Relaxed structures: RuCoNiSi6

Shear strain was applied to RuCoNiSi6 between [1-100] and [11-20]. The strain is the decrease of the right angle between them, in hundredths of a radian. Only the atoms relaxed in the strained cells.

RuCoNiSi6 (P3m1), +1.8% shear strain between [1-100] and [11-20], relaxed in PBE:
9
Lattice="3.3603 1.9602 0 -3.3256 1.9 0 0 0 9.6057" pbc="T T T"
Ni 0.035 3.855 0.078
Si 1.132 1.926 0.834
Si 0 0.014 2.455
Co 1.131 1.944 3.114
Si -1.098 1.916 3.914
Si 1.132 1.958 5.41
Ru -1.097 1.92 6.428
Si 0.034 3.842 7.308
Si -1.096 1.924 8.882

RuCoNiSi6 (P3m1), +3.6% shear strain between [1-100] and [11-20], relaxed in PBE:
9
Lattice="3.3777 1.9902 0 -3.3082 1.8699 0 0 0 9.6057" pbc="T T T"
Ni 0.069 3.85 0.077
Si 1.148 1.921 0.835
Si 0.002 0.029 2.453
Co 1.149 1.958 3.115
Si -1.081 1.903 3.915
Si 1.151 1.987 5.408
Ru -1.08 1.911 6.427
Si 0.068 3.824 7.312
Si -1.078 1.919 8.88

RuCoNiSi6 (P3m1), +5.4% shear strain between [1-100] and [11-20], relaxed in PBE:
9
Lattice="3.3951 2.0203 0 -3.2909 1.8398 0 0 0 9.6057" pbc="T T T"
Ni 0.102 3.844 0.076
Si 1.162 1.914 0.837
Si 0.005 0.045 2.449
Co 1.168 1.973 3.116
Si -1.065 1.889 3.917
Si 1.17 2.017 5.405
Ru -1.062 1.901 6.426
Si 0.103 3.805 7.318
Si -1.061 1.914 8.878
